Relaxed structures: GaAs

One point defect at a time was put into strained GaAs: Ga vacancy; As vacancy; H interstitial. The perfect cell has 32 atoms. Its lattice was held, and the atoms relaxed.

A neutral Ga vacancy in GaAs (Cmc21), under +1% of biaxial strain in the (10-10) plane, 32-atom cell, relaxed in PBEsol:
31
Lattice="0 6.6402 6.8702 0 6.6402 -6.8702 -8.056 6.6402 0" pbc="T T T"
As -6.039 10.797 -5.697
As -0.016 7.497 -4.558
Ga -3.943 9.987 -4.624
Ga -4.003 13.29 -2.396
As -0.021 4.155 -2.282
As -4.017 10.796 -2.285
As -0.011 10.796 -2.285
Ga -3.967 6.653 -2.217
Ga -0.061 6.653 -2.217
As -6.063 7.476 -1.175
As -6.021 14.116 -1.175
Ga -2.014 9.892 -1.139
Ga -6.051 9.965 -1.147
Ga -6.033 16.605 -1.147
Ga -2.014 3.338 -1.042
As -2.014 7.423 -0.868
Ga -2.014 13.263 1.143
As -2.014 4.437 1.162
Ga -6.008 6.656 1.174
As -6.045 10.797 1.173
As -2.014 10.795 1.165
Ga -6.076 13.296 1.174
As -3.836 7.401 2.109
As -0.192 7.401 2.109
Ga -0.085 3.347 2.247
Ga -4.031 9.869 2.289
As -4.012 14.138 2.312
Ga -8.053 16.51 2.289
Ga -0.025 6.65 4.475
As -4.007 10.795 4.588
As -2.014 7.486 5.702

A neutral As vacancy in GaAs (Cmc21), under +1% of biaxial strain in the (10-10) plane, 32-atom cell, spin-polarized, relaxed in PBEsol:
31
Lattice="0 6.6402 6.8702 0 6.6402 -6.8702 -8.056 6.6402 0" pbc="T T T"
As -6.092 10.782 -5.747
Ga -3.866 9.951 -4.921
As -0.028 7.449 -4.591
As -3.98 10.781 -2.489
As -0.048 10.781 -2.489
Ga -4.061 6.565 -2.285
Ga -8.022 13.205 -2.285
Ga -3.996 13.255 -2.244
As -0.123 4.106 -2.095
As -6.042 7.491 -1.178
As -2.014 7.48 -1.24
Ga -5.99 9.987 -1.23
Ga -2.014 9.98 -1.232
As -6.042 14.132 -1.178
Ga -6.094 16.627 -1.23
Ga -2.014 3.333 -0.362
Ga -6.09 6.613 1.106
Ga -2.014 7.162 1.142
As -2.014 10.709 1.14
As -5.992 10.782 1.124
Ga -2.014 13.162 1.148
Ga -5.994 13.254 1.106
Ga -0.162 3.31 1.949
As -4.096 7.474 2.321
As -7.988 14.114 2.321
As -4 14.09 2.279
Ga -4.01 9.971 2.405
Ga -0.018 9.971 2.405
Ga -0.032 6.614 4.626
As -3.905 10.747 4.775
As -2.014 7.517 5.789

A neutral H interstitial in GaAs (Cmc21), under +1% of biaxial strain in the (10-10) plane, 32-atom cell, relaxed in PBEsol:
33
Lattice="0 6.6402 6.8702 0 6.6402 -6.8702 -8.056 6.6402 0" pbc="T T T"
H -5.081 10.404 -5.172
As -8.041 14.148 -4.562
Ga -3.655 9.804 -4.372
Ga -8.018 13.268 -2.273
Ga -3.976 13.27 -2.275
As -8.05 17.428 -2.296
Ga -3.979 6.59 -2.245
As -8.019 10.798 -2.243
As -3.956 10.801 -2.189
As -5.999 7.494 -1.169
Ga -6.042 16.553 -1.223
Ga -1.977 3.279 -1.133
As -1.97 7.459 -1.135
Ga -1.952 9.927 -1.089
Ga -6.001 9.955 -1.13
As -6 14.093 -1.14
As -6.428 17.591 0.949
As -1.928 4.172 1.137
Ga -6.054 6.728 1.138
Ga -1.974 6.64 1.166
As -5.997 10.806 1.166
As -2.014 10.766 1.2
Ga -1.943 13.227 1.162
Ga -5.995 13.284 1.17
As -4.006 7.448 2.289
Ga -4.023 9.931 2.313
Ga -8.012 9.975 2.28
As -3.942 14.033 2.32
As -8.015 14.097 2.309
Ga -0.065 9.913 2.364
As -3.995 10.763 4.622
Ga -8.016 13.257 4.611
As -1.968 7.454 5.741
